Ti3CN2 (Cmmm)

The starting structure is that of TiN (Fm-3m), with 1/3 of the N replaced by C in one ordered arrangement.

VASP relaxed the cell in r2SCAN, with PBE PAW potentials (C, N, Ti_sv), a 520 eV cutoff, Gaussian smearing of 0.1 eV. A copy was also relaxed with PBEsol (VASP) and the machine-learned potential PET-MAD-S 1.6.

Computing times, on virtual CPUs of a shared Intel Xeon server
Method | k-points | One run
r2SCAN (VASP) | 8×8×7 | not given
r2SCAN (GPAW) | 8×8×7 | 17 min on 8 CPUs
PBEsol (VASP) | 8×8×7 | not given
PET-MAD-S 1.6 | n/a | under 1 s on 1 CPU
One run is the wall time to compute the 12-atom cell from scratch, at fixed geometry with those k-points, plus any analysis of its bands, orbitals and charges, which differs between methods.

The formation energy's elemental references include diamond-cubic C. The density of states is a broadened average over interpolated bands, and can be 20% or more from the value at the Fermi level itself.

Property | r2SCAN | PBEsol | PET-MAD-S 1.6
Formation energy (eV/atom) | −1.698 | −1.638 | −1.705
Volume per atom (Å³) | 9.72 | 9.49 | 9.77
Bulk modulus (GPa) | n/a | n/a | 252
Density of states within 0.4 eV of E_F (states/eV per atom) | 0.34 | 0.34 | n/a
Highest phonon at Γ (cm⁻¹) | n/a | 650 | 612

It has no band gap in r2SCAN, and the states at the Fermi level are mainly Ti d.

A sample of this composition has been made, with a cell that fits Fm-3m (Kickinger, 2018).

At 0 K, PBEsol finds no imaginary vibration at the zone centre.

The crystal is orthorhombic (Cmmm). Its primitive cell in extended XYZ format, in Å:
12
Lattice="2.1321 -6.4056 0 2.1321 6.4056 0 0 0 4.2701" pbc="T T T"
C 2.132 -2.136 0
C 2.132 2.136 0
N 2.132 4.284 2.135
N 2.132 0 2.135
N 2.132 -4.284 2.135
N 0 0 0
Ti 2.132 -4.261 0
Ti 2.132 4.261 0
Ti 2.132 0 0
Ti 2.132 2.13 2.135
Ti 2.132 -2.13 2.135
Ti 0 0 2.135